Relaxed structures: Se

A uniaxial stress strained pure Se along [0001]. Positive strain is tensile. The atoms and the rest of the lattice relaxed, so that the only stress is the imposed one.

Se (P3121), -1% uniaxial strain along [0001], relaxed in PBE+D3(BJ) (GPAW):
{"group": "P3_121", "cell": {"a": 4.065, "c": 5.082}, "sites": [["Se", "3a", 0, 0.2495, "2/3"]]}

Se (P3121), +1% uniaxial strain along [0001], relaxed in PBE+D3(BJ) (GPAW):
{"group": "P3_121", "cell": {"a": 4.018, "c": 5.185}, "sites": [["Se", "3a", 0, 0.2495, "2/3"]]}

Se (P3121), +2% uniaxial strain along [0001], relaxed in PBE+D3(BJ) (GPAW):
{"group": "P3_121", "cell": {"a": 3.995, "c": 5.236}, "sites": [["Se", "3a", 0, 0.2493, "2/3"]]}

Se (P3121), +2% uniaxial strain along [0001], other dimensions held, relaxed in PBE+D3(BJ) (GPAW):
{"group": "P3_121", "cell": {"a": 4.044, "c": 5.236}, "sites": [["Se", "3a", 0, 0.2455, "2/3"]]}
